Cu4Ga3Sn3 (P3m1)

This crystal was modelled from Au4In3Sn3 (P3m1) by replacing Au by Cu, then replacing In by Ga.

How was it computed?
r2SCAN: meta-GGA DFT (VASP), gave the structure
PBEsol: plane-wave DFT (VASP), relaxed for itself
MACE-MPA-0: machine-learned potential, relaxed for itself

Computing times, on virtual CPUs of a shared Intel Xeon server
Method | k-points | One run
r2SCAN (VASP) | 9×9×3 | 2.6 min on 8 CPUs
PBEsol (VASP) | 9×9×3 | 2.9 min on 2 CPUs
LAK (VASP) | 9×9×3 | 7.8 min on 4 CPUs
MACE-MPA-0 | n/a | under 1 s on 1 CPU
One run is the wall time to compute the 10-atom cell from scratch, at fixed geometry with those k-points, plus any analysis of its bands, orbitals and charges, which differs between methods.

In a related crystal, the density of states at E_F still moved on a denser k-mesh. Optical values are for the mean permittivity over polarisations, from direct transitions, broadened by 0.1 eV or more, and lack excitons, local fields and phonons. They have a k-mesh of their own (12×12×4), which can leave them a few per cent off. Free electrons have Gaussian fillings of 0.2 eV here, and an assumed damping of 0.1 eV. In tests on known metals, the reflectance of orange or red light was typically 5 points off, but up to 30 in coloured ones such as copper and gold. In tests on known crystals, the index and extinction at 193 nm were typically 0.1 off, and at times 0.6. The density of states is a broadened average over interpolated bands, and can be 20% or more from the value at the Fermi level itself.

Where are the atoms?
The crystal is trigonal (P3m1). Its primitive cell in extended XYZ format, in Å:
10
Lattice="4.1216 0 0 -2.0608 3.5694 0 0 0 12.1808" pbc="T T T"
Ga 0 0 5.271
Ga 0 0 9.66
Ga 0 2.38 11.175
Sn 0 2.38 3.593
Sn 2.061 1.19 1.107
Sn 2.061 1.19 7.501
Cu 0 0 12.119
Cu 0 0 2.494
Cu 0 2.38 6.199
Cu 0 2.38 8.723

What is known of its stability?
At 0 K, MACE-MPA-0 finds no imaginary vibration in a supercell of 40 atoms.

What does the calculation predict?
Property | Method and value
Formation energy (eV/atom) | r2SCAN gives −0.007, PBEsol gives −0.059, MACE-MPA-0 gives −0.033
Volume per atom (Å³) | r2SCAN gives 17.92, PBEsol gives 17.70, MACE-MPA-0 gives 18.86
Reflectance at 589 nm (%) | r2SCAN gives 75.7, PBEsol gives 78.9
Refractive index at 589 nm | r2SCAN gives 2.63, PBEsol gives 2.36
Extinction coefficient at 193 nm | r2SCAN gives 2.09, PBEsol gives 2.06
Bulk modulus (GPa) | MACE-MPA-0 gives 64
Density of states at E_F (states/eV per atom) | r2SCAN gives 0.26, PBEsol gives 0.27

It has no band gap in r2SCAN.